Relaxed structures: TbFe2B2

In TbFe2B2, every Fe atom was replaced by Mn, Co or Ru. Each began in the structure of TbFe2B2, and the atoms and the lattice relaxed within its symmetry.

TbFe2B2 (I4/mmm), spin-polarized, relaxed in PBEsol:
{"group": "I4/mmm", "cell": {"a": 3.56, "c": 9.151}, "sites": [["B", "4e", 0, 0, 0.3474], ["Fe", "4d", 0, 0.5, 0.25], ["Tb", "2a", 0, 0, 0]]}

TbFe2B2 (I4/mmm), spin-polarized, relaxed in r2SCAN (doubtful):
{"group": "I4/mmm", "cell": {"a": 3.47, "c": 9.724}, "sites": [["B", "4e", 0, 0, 0.3723], ["Fe", "4d", 0, 0.5, 0.25], ["Tb", "2a", 0, 0, 0]]}

TbFe2B2 (I4/mmm), spin-polarized, relaxed in HSE12:
{"group": "I4/mmm", "cell": {"a": 3.621, "c": 9.474}, "sites": [["B", "4e", 0, 0, 0.337], ["Fe", "4d", 0, 0.5, 0.25], ["Tb", "2a", 0, 0, 0]]}

TbMn2B2 (I4/mmm), spin-polarized, not the ground state, relaxed in r2SCAN (doubtful):
{"group": "I4/mmm", "cell": {"a": 3.581, "c": 9.949}, "sites": [["B", "4e", 0, 0, 0.358], ["Mn", "4d", 0, 0.5, 0.25], ["Tb", "2a", 0, 0, 0]]}

TbMn2B2 (I4/mmm), spin-polarized, not the ground state, relaxed in HSE06 (doubtful):
{"group": "I4/mmm", "cell": {"a": 3.763, "c": 9.865}, "sites": [["B", "4e", 0, 0, 0.4139], ["Mn", "4d", 0, 0.5, 0.25], ["Tb", "2a", 0, 0, 0]]}

TbCo2B2 (I4/mmm), spin-polarized, not the ground state, relaxed in r2SCAN:
{"group": "I4/mmm", "cell": {"a": 3.524, "c": 9.384}, "sites": [["B", "4e", 0, 0, 0.3467], ["Co", "4d", 0, 0.5, 0.25], ["Tb", "2a", 0, 0, 0]]}

TbCo2B2 (I4/mmm), spin-polarized, not the ground state, relaxed in HSE06:
{"group": "I4/mmm", "cell": {"a": 3.551, "c": 9.353}, "sites": [["B", "4e", 0, 0, 0.3391], ["Co", "4d", 0, 0.5, 0.25], ["Tb", "2a", 0, 0, 0]]}

TbRu2B2 (I4/mmm), spin-polarized, relaxed in r2SCAN:
{"group": "I4/mmm", "cell": {"a": 3.98, "c": 9.31}, "sites": [["B", "4e", 0, 0, 0.3222], ["Ru", "4d", 0, 0.5, 0.25], ["Tb", "2a", 0, 0, 0]]}

TbRu2B2 (I4/mmm), spin-polarized, relaxed in HSE12:
{"group": "I4/mmm", "cell": {"a": 4.001, "c": 9.247}, "sites": [["B", "4e", 0, 0, 0.3136], ["Ru", "4d", 0, 0.5, 0.25], ["Tb", "2a", 0, 0, 0]]}

TbRu2B2 (I4/mmm), spin-polarized, relaxed in HSE06:
{"group": "I4/mmm", "cell": {"a": 3.998, "c": 9.261}, "sites": [["B", "4e", 0, 0, 0.3152], ["Ru", "4d", 0, 0.5, 0.25], ["Tb", "2a", 0, 0, 0]]}

TbRu2B2 (I4/mmm), held on the lattice of TbFe2B2, spin-polarized, relaxed in PBEsol:
{"group": "I4/mmm", "cell": {"a": 3.559, "c": 9.151}, "sites": [["B", "4e", 0, 0, 0.3962], ["Ru", "4d", 0, 0.5, 0.25], ["Tb", "2a", 0, 0, 0]]}

TbRu2B2 (I4/mmm), held on the lattice of TbFe2B2, spin-polarized, relaxed in r2SCAN (doubtful: it relaxed to a cell whose proportions differ from the given one's by over 8%):
{"group": "I4/mmm", "cell": {"a": 3.47, "c": 9.728}, "sites": [["B", "4e", 0, 0, 0.3933], ["Ru", "4d", 0, 0.5, 0.25], ["Tb", "2a", 0, 0, 0]]}

TbRu2B2 (I4/mmm), held on the lattice of TbFe2B2, spin-polarized, relaxed in HSE06:
{"group": "I4/mmm", "cell": {"a": 3.619, "c": 9.484}, "sites": [["B", "4e", 0, 0, 0.3764], ["Ru", "4d", 0, 0.5, 0.25], ["Tb", "2a", 0, 0, 0]]}
